Relaxed structures: GaAlPSb

The amount of Ge in GaAlPSb was varied, by putting it in place of one P atom in cells of 32 and 16 atoms. In each cell the atoms and the lattice relaxed.

Ge substituting for P in GaAlPSb (I212121), 12.5% Ge, relaxed in PBE (VASP):
32
Lattice="-5.8431 -0.0004 -5.8419 -5.8431 0.0004 5.8419 5.8431 11.9002 0.0008" pbc="T T T"
Sb -5.818 2.965 -4.385
P -2.914 5.95 -4.381
Sb -0.031 8.944 -4.411
Al -7.286 1.318 -2.914
Al -4.382 4.659 -2.921
Ga -1.459 7.29 -2.916
Ga 1.456 10.522 -2.904
P -5.831 0 -1.46
Sb -8.774 2.958 -1.456
Sb -2.894 2.963 -1.509
P -0.011 5.945 -1.452
P -5.854 5.955 -1.468
Sb -2.931 8.942 -1.464
Sb 2.949 8.937 -1.411
Ga -10.198 1.304 0.025
Ga -4.387 1.378 -0.016
Ga -7.302 4.61 -0.004
Ga -1.46 4.609 -0.002
Al 1.461 7.241 0.001
Al -4.422 7.279 -0.036
Al -1.442 10.582 -0.006
Al 4.367 10.655 0.018
P -2.924 0.066 1.457
Sb -5.874 2.956 1.491
Ge -2.933 5.95 1.461
Sb 0.025 8.935 1.465
P -2.924 11.835 1.464
Al -7.32 1.246 2.904
Ga -1.46 7.292 2.923
Ga 1.488 10.596 2.897
Al -4.422 4.622 2.958
P -5.828 0 4.381

Ge substituting for P in GaAlPSb (I212121), 25% Ge, relaxed in PBE (VASP):
16
Lattice="2.949 -6.0026 2.9469 -2.9459 -6.0006 -2.946 5.7929 -0.001 -5.7911" pbc="T T T"
Al 1.375 -4.681 -5.875
Ga 4.35 -7.341 -5.812
Ge 2.875 -5.985 -4.362
Sb 5.809 -8.978 -4.342
Sb 5.843 -2.981 -4.34
Al 1.396 -7.32 -2.861
Al 7.286 -7.327 -2.851
Ga -1.469 -4.675 -2.918
Ga 4.369 -4.678 -2.886
Sb 2.893 -8.983 -1.451
P -0.019 -5.997 -1.447
P 5.825 -5.991 -1.419
Sb 2.918 -2.987 -1.398
Ga 4.399 -7.374 0.034
Al 1.462 -4.733 0.011
P 2.95 -6.005 1.489
